Relaxed structures: NbSnS4

In a sheet of NbSnS4, every Nb atom was replaced by Hf, Ta, W or Re. Each began in the structure of NbSnS4, and the atoms and the in-plane lattice relaxed within its symmetry.

A sheet of NbSnS4, relaxed in PBEsol (GPAW):
6
Lattice="6.4184 0 0 0 3.4779 0 0 0 15.8952" pbc="T T F"
S 1.993 0 6.501
S 5.399 1.739 6.51
Nb 0 0 7.948
Sn 3.209 1.739 7.948
S 4.426 0 9.394
S 1.019 1.739 9.386

A sheet of ReSnS4, unstable to distortion according to a learned potential, relaxed in PBEsol (GPAW):
6
Lattice="6.4803 0 0 0 3.3333 0 0 0 15.888" pbc="T T F"
S 1.848 0 6.524
S 5.427 1.667 6.557
Re 0 0 7.944
Sn 3.24 1.667 7.944
S 1.053 1.667 9.331
S 4.633 0 9.364
